Relaxed structures: Tl2ZrS3

In Tl2ZrS3, one Zr atom in 4 was replaced by Ti or Sb. All runs used one cell of 24 atoms, in which the atoms and the lattice relaxed.

Tl2ZrS3 (P21/m), relaxed in r2SCAN+rVV10+SOC:
{"group": "P2_1/m", "cell": {"a": 7.9, "b": 3.766, "c": 10.251, "beta": 97.41}, "sites": [["S", "2e", 0.1358, 0.75, 0.6914], ["S", "2e", 0.3103, 0.25, 0.9845], ["S", "2e", 0.456, 0.75, 0.2878], ["Tl", "2e", 0.0607, 0.75, 0.1625], ["Tl", "2e", 0.2492, 0.25, 0.4982], ["Zr", "2e", 0.413, 0.75, 0.8356]]}

Ti substituting for Zr in Tl2ZrS3 (P21/m), 1 in 4, relaxed in r2SCAN+rVV10:
24
Lattice="0 -7.4643 0 7.8662 0 -0.0017 -1.3315 3.7321 10.1218" pbc="T T T"
S 5.418 -4.665 0.137
S 5.367 -0.933 0.114
Zr 4.408 -6.545 1.649
Tl 0.296 -4.665 1.626
Zr 4.408 -2.786 1.649
Tl 0.286 -0.933 1.592
S 3.202 -4.665 2.913
S 3.182 -0.933 2.922
S 6.396 -2.792 3.132
S 6.396 0.926 3.132
Tl 1.333 -2.817 5.032
Tl 1.333 0.95 5.032
Tl 5.239 -4.665 5.102
Tl 5.228 -0.933 5.111
S 0.126 -0.933 6.978
S 0.25 -4.665 7.076
S 3.292 -2.878 7.259
S 3.292 1.012 7.259
Ti 2.107 2.799 8.423
Tl 6.232 -2.814 8.49
Zr 2.104 -0.933 8.464
Tl 6.232 0.948 8.49
S 1.145 -2.857 9.93
S 1.145 0.99 9.93

Ti substituting for Zr in Tl2ZrS3 (P21/m), 1 in 4, relaxed in rVV10:
24
Lattice="0 -7.5723 0 7.9092 0 0.0191 -1.312 3.7862 10.266" pbc="T T T"
S 5.392 -0.947 0.142
S 5.44 -4.733 0.159
Tl 0.351 -4.733 1.609
Tl 0.334 -0.947 1.587
Zr 4.454 -6.64 1.7
Zr 4.454 -2.825 1.7
S 3.217 -4.733 2.96
S 3.202 -0.947 2.974
S 6.453 -2.836 3.186
S 6.453 0.942 3.186
Tl 1.347 -2.851 5.08
Tl 1.347 0.958 5.08
Tl 5.278 -4.733 5.216
Tl 5.274 -0.947 5.225
S 0.13 -0.947 7.094
S 0.258 -4.733 7.184
S 3.337 -2.915 7.372
S 3.337 1.022 7.372
Ti 2.125 2.84 8.527
Zr 2.119 -0.947 8.586
Tl 6.244 -2.854 8.665
Tl 6.244 0.961 8.665
S 1.188 -2.897 10.075
S 1.188 1.004 10.075

Ti substituting for Zr in Tl2ZrS3 (P21/m), 1 in 4, relaxed in r2SCAN+rVV10+SOC:
24
Lattice="0 -7.4515 0 7.8689 0 -0.01 -1.3427 3.7257 10.106" pbc="T T T"
S 5.422 -4.657 0.132
S 5.37 -0.931 0.107
Zr 4.398 -6.533 1.637
Tl 0.275 -4.657 1.644
Zr 4.398 -2.781 1.637
Tl 0.264 -0.931 1.604
S 3.2 -4.657 2.908
S 3.179 -0.931 2.914
S 6.396 -2.786 3.124
S 6.396 0.924 3.124
Tl 1.327 -2.812 5.04
Tl 1.327 0.949 5.04
Tl 5.238 -4.657 5.07
Tl 5.226 -0.931 5.08
S 0.118 -0.931 6.962
S 0.243 -4.657 7.06
S 3.286 -2.874 7.242
S 3.286 1.011 7.242
Ti 2.108 2.794 8.41
Tl 6.245 -2.809 8.451
Zr 2.103 -0.931 8.452
Tl 6.245 0.946 8.451
S 1.131 -2.852 9.911
S 1.131 0.989 9.911

Sb substituting for Zr in Tl2ZrS3 (P21/m), 1 in 4, relaxed in r2SCAN+rVV10:
24
Lattice="0 -7.6039 0 7.9225 0 0.0211 -1.3076 3.802 10.1501" pbc="T T T"
S 5.433 -4.752 0.19
S 5.43 -0.95 0.193
Tl 0.26 -4.752 1.624
Tl 0.343 -0.95 1.628
Zr 4.45 -6.645 1.713
Zr 4.45 -2.86 1.713
S 3.247 -4.752 2.964
S 3.26 -0.95 2.951
S 6.451 -2.847 3.147
S 6.451 0.946 3.147
Tl 1.294 -2.812 5.014
Tl 1.294 0.911 5.014
Tl 5.333 -4.752 5.133
Tl 5.312 -0.95 5.136
S 0.128 -4.752 6.968
S 0.16 -0.95 7.044
S 3.366 -2.806 7.208
S 3.366 0.905 7.208
Tl 6.319 -2.849 8.541
Zr 2.163 -0.95 8.496
Tl 6.319 0.948 8.541
Sb 2.17 2.851 8.46
S 1.19 -2.849 10.012
S 1.19 0.948 10.012

Sb substituting for Zr in Tl2ZrS3 (P21/m), 1 in 4, relaxed in rVV10:
24
Lattice="0 -7.7993 0 7.8562 0 0.1204 -1.1699 3.8996 10.2856" pbc="T T T"
S 5.405 -4.875 0.251
S 5.432 -0.975 0.306
Tl 0.374 -4.875 1.621
Tl 0.395 -0.975 1.639
Zr 4.437 -6.822 1.792
Zr 4.437 -2.927 1.792
S 3.251 -0.975 3.037
S 3.236 -4.875 3.052
S 6.446 -2.938 3.26
S 6.446 0.988 3.26
Tl 1.338 -2.881 5.095
Tl 1.338 0.931 5.095
Tl 5.322 -4.875 5.302
Tl 5.333 -0.975 5.301
S 0.143 -4.875 7.04
S 0.231 -0.975 7.185
S 3.482 -2.825 7.313
S 3.482 0.875 7.313
Zr 2.27 -0.975 8.635
Sb 2.233 2.925 8.588
Tl 6.306 -2.932 8.781
Tl 6.306 0.982 8.781
S 1.297 -2.876 10.216
S 1.297 0.926 10.216

Sb substituting for Zr in Tl2ZrS3 (P21/m), 1 in 4, relaxed in r2SCAN+rVV10+SOC:
24
Lattice="0 -7.5944 0 7.9283 0 0.0178 -1.3127 3.7972 10.126" pbc="T T T"
S 5.438 -4.747 0.187
S 5.435 -0.949 0.191
Tl 0.235 -4.747 1.633
Tl 0.324 -0.949 1.641
Zr 4.445 -6.636 1.705
Zr 4.445 -2.857 1.705
S 3.26 -0.949 2.947
S 3.249 -4.747 2.962
S 6.453 -2.843 3.141
S 6.453 0.944 3.141
Tl 1.292 -2.807 5.014
Tl 1.292 0.909 5.014
Tl 5.338 -4.747 5.106
Tl 5.308 -0.949 5.112
S 0.126 -4.747 6.947
S 0.157 -0.949 7.024
S 3.366 -2.801 7.182
S 3.366 0.903 7.182
Sb 2.178 2.848 8.439
Tl 6.342 -2.847 8.502
Zr 2.169 -0.949 8.477
Tl 6.342 0.948 8.502
S 1.186 -2.847 9.986
S 1.186 0.948 9.986
